Relaxed structures: SiC

In SiC, a fraction x of the Si atoms was replaced by Ge. Every composition used one cell of 8 atoms with 4 of these sites, and the atoms and the lattice relaxed.

SiC (F-43m), relaxed in SCAN+rVV10 (VASP):
{"group": "F-43m", "cell": {"a": 4.35}, "sites": [["C", "4c", 0.25, 0.25, 0.25], ["Si", "4a", 0, 0, 0]]}

Si3GeC4 (P-43m), relaxed in r2SCAN (VASP):
{"group": "P-43m", "cell": {"a": 4.408}, "sites": [["C", "4e", 0.257, 0.257, 0.257], ["Ge", "1a", 0, 0, 0], ["Si", "3c", 0, 0.5, 0.5]]}

Si3GeC4 (P-43m), relaxed in AM05 (Quantum ESPRESSO):
{"group": "P-43m", "cell": {"a": 4.411}, "sites": [["C", "4e", 0.2565, 0.2565, 0.2565], ["Ge", "1a", 0, 0, 0], ["Si", "3c", 0, 0.5, 0.5]]}

SiGeC2 (P-4m2), relaxed in SCAN+rVV10 (VASP):
{"group": "P-4m2", "cell": {"a": 3.151, "c": 4.449}, "sites": [["C", "2g", 0, 0.5, 0.2643], ["Ge", "1a", 0, 0, 0], ["Si", "1c", 0.5, 0.5, 0.5]]}

SiGe3C4 (P-43m), relaxed in r2SCAN (VASP):
{"group": "P-43m", "cell": {"a": 4.516}, "sites": [["C", "4e", 0.2571, 0.2571, 0.7429], ["Ge", "3d", 0, 0, 0.5], ["Si", "1b", 0.5, 0.5, 0.5]]}

SiGe3C4 (P-43m), relaxed in AM05 (Quantum ESPRESSO):
{"group": "P-43m", "cell": {"a": 4.512}, "sites": [["C", "4e", 0.2566, 0.2566, 0.7434], ["Ge", "3d", 0, 0, 0.5], ["Si", "1b", 0.5, 0.5, 0.5]]}

GeC (F-43m), relaxed in AM05 (Quantum ESPRESSO):
{"group": "F-43m", "cell": {"a": 4.564}, "sites": [["C", "4c", 0.25, 0.25, 0.25], ["Ge", "4a", 0, 0, 0]]}

GeC (F-43m), relaxed in SCAN+rVV10 (VASP):
{"group": "F-43m", "cell": {"a": 4.563}, "sites": [["C", "4c", 0.25, 0.25, 0.25], ["Ge", "4a", 0, 0, 0]]}
